Relaxed structures: InGa7Se8

One point defect at a time was put into InGa7Se8: H interstitial; Li interstitial. The perfect cell has 48 atoms. Its lattice was held, and the atoms relaxed.

A neutral H interstitial in InGa7Se8 (P3m1), 48-atom cell, spin-polarized, relaxed in PBE+D3(BJ) (GPAW):
49
Lattice="0 -6.5964 0 5.7127 -3.2982 0 0 0 31.9974" pbc="T T T"
Ga 0.029 -6.586 1.388
Ga 3.837 -6.586 1.388
Ga 1.933 -3.289 1.388
Se 3.837 -8.786 2.564
Se 1.933 -5.487 2.566
Se 0.029 -2.189 2.564
Se 1.933 -7.711 5.666
Se 0.02 -4.399 5.667
Se 3.845 -4.399 5.667
Ga 3.836 -8.801 6.846
Ga 1.933 -5.503 6.812
Ga 0.029 -2.205 6.846
Ga 3.837 -8.804 9.307
Ga 1.933 -5.505 9.262
Ga 0.028 -2.208 9.307
Se 1.933 -7.688 10.478
Se 0.043 -4.415 10.479
Se 3.822 -4.415 10.479
H 1.933 -5.551 12.476
Se 0.022 -2.231 13.434
Se 3.844 -2.231 13.434
Se 1.933 -5.525 13.982
Ga 4.072 -6.771 14.791
Ga 5.507 -3.473 14.791
Ga 1.933 -3.035 14.788
Ga 3.896 -6.668 17.247
Ga 5.682 -3.37 17.247
Ga 1.933 -3.255 17.245
Se 1.933 -5.527 18.271
Se 0.027 -2.233 18.458
Se 3.839 -2.233 18.458
Se 0.032 -4.423 21.475
Se 3.834 -4.423 21.475
Se 1.933 -1.12 21.474
Ga 0.029 -2.223 22.649
Ga 3.837 -2.223 22.649
Ga 1.933 -5.521 22.655
Ga 1.933 -5.518 25.107
Ga 0.029 -2.22 25.103
Ga 3.837 -2.22 25.103
Se 0.027 -4.418 26.273
Se 3.838 -4.418 26.273
Se 1.933 -1.122 26.273
Se 3.837 -8.786 29.367
Se 1.933 -5.488 29.365
Se 0.029 -2.19 29.367
In 0.029 -6.587 30.772
In 3.836 -6.587 30.772
In 1.933 -3.29 30.772

A neutral Li interstitial in InGa7Se8 (P3m1), 48-atom cell, relaxed in PBE+D3(BJ) (GPAW):
{"group": "P31m", "cell": {"a": 6.596, "c": 31.997}, "sites": [["Ga", "1a", 0, 0, 0.4564], ["Ga", "1a", 0, 0, 0.5326], ["Ga", "1a", 0, 0, 0.9571], ["Ga", "2b", "1/3", "2/3", 0.4596], ["Ga", "2b", "1/3", "2/3", 0.5367], ["Ga", "2b", "1/3", "2/3", 0.9571], ["Ga", "3c", 0, 0.3303, 0.7124], ["Ga", "3c", 0, 0.3334, 0.2907], ["Ga", "3c", 0, 0.3334, 0.2141], ["Ga", "3c", 0, 0.334, 0.7894], ["In", "1a", 0, 0, 0.0387], ["In", "2b", "1/3", "2/3", 0.0387], ["Li", "1a", 0, 0, 0.6248], ["Se", "3c", 0, 0.3282, 0.573], ["Se", "3c", 0, 0.3333, 0.9204], ["Se", "3c", 0, 0.3334, 0.0826], ["Se", "3c", 0, 0.337, 0.4224], ["Se", "3c", 0, 0.6666, 0.6743], ["Se", "3c", 0, 0.6667, 0.1777], ["Se", "3c", 0, 0.6667, 0.8255], ["Se", "3c", 0, 0.6668, 0.3274]]}
